Relaxed structures: Hf2VCr2N5

In Hf2VCr2N5, every Hf atom was replaced by Al, Nb, Mo or Ru. Each began in the structure of Hf2VCr2N5, and the atoms and the lattice relaxed within its symmetry.

Mo2VCr2N5 (R3m), spin-polarized, unstable to distortion according to a learned potential, relaxed in PBEsol (VASP) (doubtful):
{"group": "R3m", "cell": {"a": 2.92, "c": 36.791}, "sites": [["Cr", "3a", 0, 0, 0.0007], ["Cr", "3a", 0, 0, 0.8054], ["Mo", "3a", 0, 0, 0.4012], ["Mo", "3a", 0, 0, 0.5989], ["N", "3a", 0, 0, 0.104], ["N", "3a", 0, 0, 0.3021], ["N", "3a", 0, 0, 0.4987], ["N", "3a", 0, 0, 0.6973], ["N", "3a", 0, 0, 0.8954], ["V", "3a", 0, 0, 0.1962]]}

Al2VCr2N5 (R3m), held on the lattice of Hf2VCr2N5, spin-polarized, relaxed in PBEsol (VASP) (doubtful):
{"group": "R3m", "cell": {"a": 3.103, "c": 34.677}, "sites": [["Al", "3a", 0, 0, 0.4001], ["Al", "3a", 0, 0, 0.5979], ["Cr", "3a", 0, 0, 0.1952], ["Cr", "3a", 0, 0, 0.9991], ["N", "3a", 0, 0, 0.1008], ["N", "3a", 0, 0, 0.2994], ["N", "3a", 0, 0, 0.5017], ["N", "3a", 0, 0, 0.7016], ["N", "3a", 0, 0, 0.9], ["V", "3a", 0, 0, 0.8043]]}
